Computed properties of Na4AgI5 (R-3m)

The starting structure is a calculated one from the Alexandria database (agm003655141).

Method
HSE06: hybrid DFT (our DFT code), gave the structure
r2SCAN: meta-GGA DFT (our DFT code), relaxed for itself
PET-OMat-S: machine-learned potential, relaxed for itself

Computing times, on virtual CPUs of a shared AMD EPYC server
Method | k-points | One run
HSE06 (our DFT code) | 7×7×7 | 58 s on 16 CPUs
HSE06 (VASP) | 4×4×4 | not given
r2SCAN (our DFT code) | 7×7×7 | 2.2 min on 1 CPU
r2SCAN-L (VASP) | 7×7×7 | not given
r2SCAN+rVV10 (our DFT code) | 7×7×7 | 67 s on 1 CPU
HSE12 (our DFT code) | 4×4×4 | 54 s on 4 CPUs
PET-OMat-S | n/a | under 1 s on 1 CPU
One run is the wall time to compute the 10-atom cell from scratch, at fixed geometry with those k-points, plus any analysis of its bands, orbitals and charges, which differs between methods. Semilocal runs correct the energies, forces and stresses of HSE06 (VASP) and HSE12 (our DFT code) for a coarse k-mesh, and a single run's time leaves them out.

Spin-orbit coupling is left out of the properties listed below, though the crystal holds I. The formation energy's elemental references include the I2 molecule.

Properties
Band gap (eV): HSE06 gives 3.71, r2SCAN gives 3.27
Formation energy (eV/atom): HSE06 gives −1.253, r2SCAN gives −1.352, PET-OMat-S gives −1.151
Volume per atom (Å³): HSE06 gives 33.02, r2SCAN gives 32.60, PET-OMat-S gives 33.64
Bulk modulus (GPa): PET-OMat-S gives 17
Harmonic-mean electron mass (m_e): r2SCAN gives 0.316
Harmonic-mean hole mass (m_e): r2SCAN gives 1.13

In HSE06 the gap is direct; the valence edge is mainly I p and Ag d; the conduction edge is mainly I s and Ag s.

Stability
At 0 K, PBEsol in our DFT code finds no imaginary vibration at the zone centre.

Structure
{"space_group": "R-3m (No. 166, hexagonal axes)", "abc_angstrom": [4.539, 4.539, 55.529], "angles": [90, 90, 120], "sites": [["Na", "6c", 0, 0, 0.2007], ["Na", "6c", 0, 0, 0.398], ["Ag", "3a", 0, 0, 0], ["I", "3b", 0, 0, 0.5], ["I", "6c", 0, 0, 0.0986], ["I", "6c", 0, 0, 0.303]]}

Na has 6 I at 3.23 to 3.24 Å; Ag has 6 I at 3.11 Å.